Relaxed structures: GeSc4Te7

In GeSc4Te7, every Ge atom was replaced by Cd or Pb. Each began in the structure of GeSc4Te7, and the atoms and the lattice relaxed within its symmetry.

GeSc4Te7 (P-3m1), relaxed in rev-vdW-DF2 (Quantum ESPRESSO):
{"group": "P-3m1", "cell": {"a": 4.133, "c": 23.765}, "sites": [["Ge", "1b", 0, 0, 0.5], ["Sc", "2d", "1/3", "2/3", 0.6548], ["Sc", "2d", "1/3", "2/3", 0.9205], ["Te", "1a", 0, 0, 0], ["Te", "2c", 0, 0, 0.2811], ["Te", "2d", "1/3", "2/3", 0.1438], ["Te", "2d", "1/3", "2/3", 0.4254]]}

CdSc4Te7 (P-3m1), held on the lattice of GeSc4Te7, relaxed in rev-vdW-DF2 (Quantum ESPRESSO):
{"group": "P-3m1", "cell": {"a": 4.133, "c": 23.782}, "sites": [["Cd", "1b", 0, 0, 0.5], ["Sc", "2d", "1/3", "2/3", 0.657], ["Sc", "2d", "1/3", "2/3", 0.9207], ["Te", "1a", 0, 0, 0], ["Te", "2c", 0, 0, 0.2794], ["Te", "2d", "1/3", "2/3", 0.1436], ["Te", "2d", "1/3", "2/3", 0.423]]}
